BiIn2SbTe6 (R3m)

The starting structure is that of Bi2Te3 (R-3m), with 1/2 of the Bi replaced by In and 1/4 of the Bi replaced by Sb in one ordered arrangement.

Structure relaxed by PBE+D3(BJ) in the program VASP. Relaxed separately: the machine-learned potential SevenNet-0+D3(BJ).

Computing times, on virtual CPUs of a shared server
Method | k-points | One run
PBE+D3(BJ) (VASP) | 7×7×2 | 4 min on 2 CPUs
revTPSS (VASP) | 7×7×2 | 7.4 min on 4 CPUs
SevenNet-0+D3(BJ) | n/a | under 1 s on 1 CPU
One run is the wall time to compute the 10-atom cell from scratch, at fixed geometry with those k-points, plus any analysis of its bands, orbitals and charges, which differs between methods.

Formation energy (eV/atom): PBE+D3(BJ) gives −0.206, SevenNet-0+D3(BJ) gives −0.255
Volume per atom (Å³): PBE+D3(BJ) gives 31.43, SevenNet-0+D3(BJ) gives 31.22
Bulk modulus (GPa): SevenNet-0+D3(BJ) gives 41

It has no band gap in PBE+D3(BJ).

At 0 K, SevenNet-0+D3(BJ) finds no imaginary vibration in a supercell of 40 atoms.

data_BiIn2SbTe6
_symmetry_space_group_name_H-M 'R3m'
_symmetry_Int_Tables_number 160
_cell_length_a 4.311
_cell_length_b 4.311
_cell_length_c 58.594
_cell_angle_alpha 90
_cell_angle_beta 90
_cell_angle_gamma 120
loop_
_atom_site_label
_atom_site_fract_x
_atom_site_fract_y
_atom_site_fract_z
In1 0 0 0.3009
In2 0 0 0.7984
Sb1 0 0 0.6995
Te1 0 0 0.3947
Te2 0 0 0.9995
Te3 0 0 0.1058
Te4 0 0 0.8962
Te5 0 0 0.4969
Te6 0 0 0.6085
Bi1 0 0 0.1995

In has 6 Te at 2.91 to 3.11 Å; Bi has 6 Te at 3.05 to 3.26 Å; Sb has 6 Te at 3.00 to 3.17 Å.